Computed properties of VWAs2 (P-3m1)

VWAs2 was modelled from CrWAs2 (P-3m1; itself made from CrAs by substitution) by replacing Cr by V.

PBEsol: plane-wave DFT, gave the structure
PET-OMat-S: machine-learned potential, relaxed for itself
r2SCAN: meta-GGA DFT, relaxed for itself

Computing times, on virtual CPUs of a shared Intel Xeon (Granite Rapids) server
Method | k-points | One run
PBEsol | 12×12×5 | 27 s on 1 CPU
r2SCAN | 12×12×5 | 16 s on 1 CPU
PET-OMat-S | n/a | under 1 s on 1 CPU
One run is the wall time to compute the 4-atom cell from scratch, at fixed geometry with those k-points, plus any analysis of its bands, orbitals and charges, which differs between methods.

A machine-learned potential finds that this structure, once disturbed, distorts and gains at least 99 meV per atom. The density of states is a broadened average over interpolated bands, and can be 20% or more from the value at the Fermi level itself. The Fermi velocity is from interpolated bands, which at times puts it 10 to 20% too low.

The crystal is trigonal (P-3m1). Its primitive cell in POSCAR format:
VWAs2
1.0
3.2502 0 0
-1.6251 2.8148 0
0 0 6.6431
V As W
1 2 1
Direct
0 0 0
0.3333 0.6667 0.2402
0.6667 0.3333 0.7598
0 0 0.5

At 0 K, PBEsol finds no imaginary vibration at the zone centre, though PET-OMat-S finds it unstable, with imaginary vibration in a supercell of 16 atoms (down to 60i cm⁻¹).

Property | PBEsol | PET-OMat-S | r2SCAN
Formation energy (eV/atom) | −0.252 | −0.147 | −0.229
Volume per atom (Å³) | 15.19 | 15.86 | 15.54
Bulk modulus (GPa) | 189 | 160 | n/a
Density of states at E_F (states/eV per atom) | 0.55 | n/a | 0.55
Shear modulus (GPa) | 121 | 92 | n/a
Debye temperature from elasticity (K) | 453 | 399 | n/a
Highest phonon at Γ (cm⁻¹) | 293 | 254 | n/a
Mean Fermi velocity (10⁵ m/s) | 3.6 | n/a | 3.6

It has no band gap in PBEsol, and the states at the Fermi level are mainly V d and W d.